Crystal record: Mg4TeSeS2 (Cm)

Mg4TeSeS2 was derived from ZnS (P63mc) by replacing 50% of the S by Se in an ordered pattern, then making a 1 + 1 superlattice of Se and Te (100) planes ({0001} on the underlying hexagonal axes), then replacing Zn by Mg.

r2SCAN: meta-GGA DFT (VASP), gave the structure
HSE06: hybrid DFT (VASP), at the r2SCAN geometry
PBEsol: plane-wave DFT (Quantum ESPRESSO), relaxed for itself

Computing times, on virtual CPUs of a shared server
Method | k-points | One run
r2SCAN (VASP) | 6×4×6 | not given
r2SCAN (GPAW) | 6×4×6 | 6 min on 8 CPUs
PBEsol (Quantum ESPRESSO) | 6×4×6 | not given
MS2 (GPAW) | 6×4×6 | 5.7 min on 8 CPUs
HSE06 (VASP) | 4×2×4 | not given
One run is the wall time to compute the 8-atom cell from scratch, at fixed geometry with those k-points, plus any analysis of its bands, orbitals and charges, which differs between methods.

Spin-orbit coupling is left out of the properties listed below, though the crystal holds Te. The formation energy's elemental references include the S8 molecule.

The crystal is monoclinic (Cm). Its primitive cell in extended XYZ format, in Å:
8
Lattice="0 -4.2165 0 -7.258 0 0.0273 3.6492 -2.1082 -6.7973" pbc="T T T"
Te 1.259 -2.108 -2.497
S -2.406 -4.216 -2.588
S -1.191 -2.108 -5.845
Se 2.397 -4.216 -6.08
Mg -2.316 -4.216 -6.531
Mg -2.539 -4.216 -0.067
Mg -4.666 -4.216 -3.506
Mg -1.335 -2.108 -3.372

Property | Method and value
Band gap (eV) | r2SCAN gives 2.55, HSE06 gives 2.85, PBEsol gives 1.88
Formation energy (eV/atom) | r2SCAN gives −1.423, PBEsol gives −1.189
Volume per atom (Å³) | r2SCAN gives 25.95, PBEsol gives 25.79
Harmonic-mean electron mass (m_e) | r2SCAN gives 0.265, PBEsol gives 0.228

In r2SCAN the gap is nearly direct; the valence edge is mainly Te p; the conduction edge is mainly Mg s and S s. Local-orbital revPBE in the program SIESTA disagrees on the volume per atom, giving 27.79 Å³.

At 0 K, local-orbital revPBE in the program SIESTA finds no imaginary vibration at the zone centre.